Relaxed structures: Mn3IrSi

Films of Mn3IrSi were cut with (001) or (110) faces. Each has the bulk's composition, and bare surfaces. The in-plane lattice was held at the bulk's, and all atoms relaxed.

Mn3IrSi (P213), spin-polarized, relaxed in PBEsol:
{"group": "P2_13", "cell": {"a": 6.253}, "sites": [["Ir", "4a", 0.0611, 0.9389, 0.4389], ["Mn", "12b", 0.0422, 0.1213, 0.8005], ["Si", "4a", 0.1936, 0.1936, 0.1936]]}

Mn3IrSi (P213), spin-polarized, relaxed in r2SCAN (doubtful):
{"group": "P2_13", "cell": {"a": 6.603}, "sites": [["Ir", "4a", 0.0712, 0.9288, 0.4288], ["Mn", "12b", 0.0422, 0.1324, 0.7934], ["Si", "4a", 0.1843, 0.1843, 0.1843]]}

The (001) surface of Mn3IrSi (P213), 12.5 Å film, spin-polarized, relaxed in PBEsol (doubtful):
40
Lattice="6.2522 0 0 0 6.2522 0 0 0 24.875" pbc="T T F"
Mn 3.19 0.687 6.609
Si 0.908 2.089 6.625
Mn 1.142 4.623 7.22
Ir 5.73 0.34 7.332
Mn 5.086 3.242 7.398
Mn 3.653 5.074 8.035
Ir 2.683 2.707 8.083
Mn 1.561 0.348 8.877
Si 4.298 1.207 8.952
Mn 0.222 2.438 9.035
Mn 5.827 5.093 9.384
Si 1.899 4.287 9.704
Mn 4.295 3.352 10.155
Ir 3.517 5.847 10.474
Mn 2.337 1.875 10.612
Mn 5.661 1.115 10.988
Ir 0.36 3.462 11.299
Mn 1.308 5.87 11.732
Mn 2.825 3.876 12.135
Si 5.017 4.992 12.071
Mn 3.427 0.75 12.74
Si 1.235 1.865 12.804
Mn 4.945 2.744 13.143
Ir 5.893 0.336 13.576
Mn 0.591 4.241 13.887
Mn 3.915 5.001 14.263
Ir 2.735 2.721 14.401
Mn 1.957 0.226 14.72
Si 4.353 1.16 15.171
Mn 0.425 1.967 15.491
Mn 6.031 5.564 15.84
Si 1.955 4.333 15.923
Mn 4.691 3.474 15.998
Mn 2.599 1.947 16.84
Ir 3.569 5.833 16.792
Mn 1.166 0.116 17.477
Ir 0.522 3.466 17.543
Mn 5.11 1.497 17.655
Mn 3.062 3.813 18.266
Si 5.344 5.216 18.25

The (110) surface of Mn3IrSi (P213), 8.8 Å film, spin-polarized, relaxed in PBEsol (doubtful):
40
Lattice="6.2522 0 0 0 8.842 0 0 0 21.2152" pbc="T T F"
Ir 5.852 2.225 6.771
Mn 4.418 6.342 6.848
Si 5.044 8.784 6.785
Mn 0.23 4.727 6.862
Si 4.142 3.839 7.103
Ir 0.51 7.172 7.317
Mn 2.848 8.088 7.605
Mn 1.841 3.043 7.667
Mn 2.403 5.526 7.884
Mn 0.783 0.707 8.346
Mn 3.9 1.502 8.306
Mn 5.369 5.53 8.854
Mn 5.958 2.888 9.192
Mn 5.041 8.114 9.151
Ir 3.573 3.866 9.479
Si 1.247 7.198 9.51
Si 1.927 2.219 9.954
Ir 2.797 0.03 10.072
Mn 1.248 4.759 10.075
Mn 3.392 6.247 10.325
Mn 0.266 0.384 10.89
Mn 4.374 1.873 11.14
Ir 5.923 6.602 11.143
Si 5.053 4.413 11.261
Ir 0.447 2.765 11.736
Si 4.373 8.276 11.705
Mn 2.832 3.744 12.023
Mn 1.915 7.359 12.065
Mn 2.243 1.101 12.362
Mn 0.774 5.129 12.909
Mn 3.909 5.924 12.869
Mn 5.529 1.105 13.331
Mn 4.967 3.589 13.548
Mn 5.974 7.385 13.611
Ir 3.636 8.302 13.898
Si 1.016 2.792 14.112
Mn 1.292 0.29 14.367
Mn 3.356 1.905 14.353
Ir 2.726 4.407 14.444
Si 1.918 6.689 14.43

The (110) surface of Mn3IrSi (P213), 8.8 Å film, spin-polarized, relaxed in r2SCAN (doubtful):
40
Lattice="6.6029 0 0 0 9.3379 0 0 0 21.2152" pbc="T T F"
Mn 4.74 6.802 6.348
Mn 0.259 4.984 6.361
Si 5.487 0.006 6.644
Ir 6.071 2.374 6.684
Si 4.507 4.123 7.144
Ir 0.483 7.6 7.25
Mn 1.948 3.176 7.45
Mn 2.936 8.597 7.368
Mn 2.455 5.828 7.826
Mn 0.863 0.781 8.243
Mn 4.116 1.582 8.225
Mn 5.741 5.821 8.702
Mn 5.212 8.529 9.05
Mn 6.331 3.111 9.093
Ir 3.759 4.006 9.464
Si 1.248 7.608 9.489
Si 2.076 2.341 10.036
Ir 2.835 0.008 10.096
Mn 3.591 6.64 10.212
Mn 1.372 5.094 10.268
Mn 4.674 1.91 10.947
Mn 0.29 0.363 11.003
Ir 6.136 6.995 11.119
Si 5.377 4.663 11.179
Si 4.549 8.733 11.726
Ir 0.457 2.998 11.751
Mn 3.03 3.892 12.122
Mn 1.91 7.812 12.166
Mn 2.439 1.182 12.514
Mn 0.814 5.421 12.991
Mn 4.165 6.222 12.973
Mn 5.756 1.175 13.39
Mn 5.249 3.828 13.766
Mn 6.237 7.744 13.847
Ir 3.784 8.741 13.965
Si 1.205 2.881 14.071
Ir 2.77 4.63 14.532
Si 2.185 6.998 14.571
Mn 1.438 0.201 14.867
Mn 3.561 2.019 14.854
